Relaxed structures: W

Films of W with (110) faces were cut to different thicknesses. Each has the bulk's composition, and bare surfaces. The in-plane lattice was held at the bulk's, and all atoms relaxed.

The (110) surface of W (Im-3m), 15.6 Å film, relaxed in PBEsol (Quantum ESPRESSO):
7
Lattice="2.7308 0 0 -0.9103 2.5746 0 0 0 26.3965" pbc="T T F"
W 0.91 1.287 6.581
W 0 0 8.735
W 0.91 1.287 10.969
W 0 0 13.198
W 0.91 1.287 15.427
W 0 0 17.661
W 0.91 1.287 19.816

The (110) surface of W (Im-3m), 20.1 Å film, relaxed in PBEsol (Quantum ESPRESSO):
9
Lattice="2.7308 0 0 -0.9103 2.5746 0 0 0 30.8619" pbc="T T F"
W 0.91 1.287 6.588
W 0 0 8.74
W 0.91 1.287 10.975
W 0 0 13.203
W 0.91 1.287 15.431
W 0 0 17.659
W 0.91 1.287 19.887
W 0 0 22.122
W 0.91 1.287 24.274
